Relaxed structures: Mg2SiGeO6

In Mg2SiGeO6, every Si atom was replaced by Ti or Sn. Each began in the structure of Mg2SiGeO6, and the atoms and the lattice relaxed within its symmetry.

Mg2SiGeO6 (C2/m), relaxed in SCAN+rVV10 (VASP):
{"group": "C2/m", "cell": {"a": 9.179, "b": 2.742, "c": 6.776, "beta": 91.44}, "sites": [["Ge", "2a", 0, 0, 0], ["Mg", "4i", 0.2405, 0.5, 0.741], ["O", "4i", 0.0785, 0, 0.7417], ["O", "4i", 0.1245, 0.5, 0.4447], ["O", "4i", 0.1344, 0.5, 0.0622], ["Si", "2c", 0, 0, 0.5]]}

Mg2SiGeO6 (C2/m), relaxed in WC (SIESTA):
{"group": "C2/m", "cell": {"a": 9.299, "b": 2.782, "c": 6.829, "beta": 90.84}, "sites": [["Ge", "2a", 0, 0, 0], ["Mg", "4i", 0.2384, 0.5, 0.7417], ["O", "4i", 0.0781, 0, 0.7397], ["O", "4i", 0.1248, 0.5, 0.4431], ["O", "4i", 0.1363, 0.5, 0.057], ["Si", "2c", 0, 0, 0.5]]}

Mg2TiGeO6 (C2/m), relaxed in SCAN+rVV10 (VASP):
{"group": "C2/m", "cell": {"a": 9.319, "b": 2.833, "c": 7.067, "beta": 92.95}, "sites": [["Ge", "2a", 0, 0, 0], ["Mg", "4i", 0.242, 0.5, 0.2346], ["O", "4i", 0.0867, 0, 0.2478], ["O", "4i", 0.1311, 0.5, 0.9469], ["O", "4i", 0.1323, 0.5, 0.5803], ["Ti", "2c", 0, 0, 0.5]]}

Mg2TiGeO6 (C2/m), relaxed in WC (SIESTA):
{"group": "C2/m", "cell": {"a": 9.419, "b": 2.866, "c": 7.106, "beta": 92.91}, "sites": [["Ge", "2a", 0, 0, 0], ["Mg", "4i", 0.2402, 0.5, 0.2366], ["O", "4i", 0.0856, 0, 0.2501], ["O", "4i", 0.1311, 0.5, 0.5781], ["O", "4i", 0.133, 0.5, 0.9482], ["Ti", "2c", 0, 0, 0.5]]}

Mg2SnGeO6 (C2/m), unstable to distortion according to a learned potential, relaxed in SCAN+rVV10 (VASP):
{"group": "C2/m", "cell": {"a": 9.52, "b": 2.898, "c": 7.186, "beta": 94.0}, "sites": [["Ge", "2a", 0, 0, 0], ["Mg", "4i", 0.24, 0.5, 0.2279], ["O", "4i", 0.0896, 0, 0.2424], ["O", "4i", 0.1287, 0.5, 0.9508], ["O", "4i", 0.1417, 0.5, 0.5848], ["Sn", "2c", 0, 0, 0.5]]}

Mg2SnGeO6 (C2/m), unstable to distortion according to a learned potential, relaxed in WC (SIESTA):
{"group": "C2/m", "cell": {"a": 9.667, "b": 2.951, "c": 7.231, "beta": 93.42}, "sites": [["Ge", "2a", 0, 0, 0], ["Mg", "4i", 0.2379, 0.5, 0.23], ["O", "4i", 0.0906, 0, 0.2413], ["O", "4i", 0.1297, 0.5, 0.9484], ["O", "4i", 0.1435, 0.5, 0.5772], ["Sn", "2c", 0, 0, 0.5]]}

Mg2TiGeO6 (C2/m), held on the lattice of Mg2SiGeO6, relaxed in r2SCAN (our DFT code):
{"group": "C2/m", "cell": {"a": 9.22, "b": 2.748, "c": 6.799, "beta": 91.35}, "sites": [["Ge", "2a", 0, 0, 0], ["Mg", "4i", 0.2442, 0.5, 0.7525], ["O", "4i", 0.0866, 0, 0.7585], ["O", "4i", 0.132, 0.5, 0.0678], ["O", "4i", 0.1359, 0.5, 0.4342], ["Ti", "2c", 0, 0, 0.5]]}

Mg2TiGeO6 (C2/m), held on the lattice of Mg2SiGeO6, relaxed in PBEsol (our DFT code):
{"group": "C2/m", "cell": {"a": 9.244, "b": 2.757, "c": 6.812, "beta": 91.21}, "sites": [["Ge", "2a", 0, 0, 0], ["Mg", "4i", 0.244, 0.5, 0.7524], ["O", "4i", 0.0863, 0, 0.7575], ["O", "4i", 0.1329, 0.5, 0.0669], ["O", "4i", 0.1354, 0.5, 0.4337], ["Ti", "2c", 0, 0, 0.5]]}

Mg2TiGeO6 (C2/m), held on the lattice of Mg2SiGeO6, relaxed in SCAN+rVV10 (VASP):
{"group": "C2/m", "cell": {"a": 9.179, "b": 2.742, "c": 6.776, "beta": 91.43}, "sites": [["Ge", "2a", 0, 0, 0], ["Mg", "4i", 0.2446, 0.5, 0.7523], ["O", "4i", 0.0873, 0, 0.7585], ["O", "4i", 0.1329, 0.5, 0.0684], ["O", "4i", 0.1366, 0.5, 0.4339], ["Ti", "2c", 0, 0, 0.5]]}

Mg2TiGeO6 (C2/m), held on the lattice of Mg2SiGeO6, relaxed in WC (SIESTA):
{"group": "C2/m", "cell": {"a": 9.299, "b": 2.782, "c": 6.829, "beta": 90.83}, "sites": [["Ge", "2a", 0, 0, 0], ["Mg", "4i", 0.2428, 0.5, 0.7541], ["O", "4i", 0.0863, 0, 0.7558], ["O", "4i", 0.1349, 0.5, 0.4329], ["O", "4i", 0.135, 0.5, 0.0639], ["Ti", "2c", 0, 0, 0.5]]}
